Ti3O4Te2 (P-3m1)

Ti3O4Te2 was built from Ti3S4Te2 (P3m1; itself made from TiS2 by substitution) by replacing S by O.

How was it computed?
Structure relaxed by PBE+D3(BJ) in a DFT program.

Computing times, on virtual CPUs of a shared Intel Xeon (Granite Rapids) server
Method | k-points | One run
PBE+D3(BJ) | 12×12×2 | 53 s on 1 CPU
r2SCAN | 12×12×2 | 44 s on 1 CPU
One run is the wall time to compute the 9-atom cell from scratch, at fixed geometry with those k-points, plus any analysis of its bands, orbitals and charges, which differs between methods.

A machine-learned potential finds that this structure, once disturbed, distorts and gains at least 7 meV per atom. The density of states is a broadened average over interpolated bands, and can be 20% or more from the value at the Fermi level itself.

Where are the atoms?
The crystal is trigonal (P-3m1). Its primitive cell in extended XYZ format, in Å:
9
Lattice="3.0956 0 0 -1.5478 2.6809 0 0 0 16.4962" pbc="T T T"
O 0 1.787 0.396
O 0 1.787 12.45
O 1.548 0.894 10.601
O 1.548 0.894 15.043
Ti 0 0 15.941
Ti 0 0 5.499
Ti 0 0 11.553
Te 0 1.787 7.615
Te 1.548 0.894 3.383

What does the calculation predict?
Property | PBE+D3(BJ)
Formation energy (eV/atom) | −1.986
Volume per atom (Å³) | 15.21
Density of states at E_F (states/eV per atom) | 0.54

It has no band gap in PBE+D3(BJ), and the states at the Fermi level are mainly Ti d.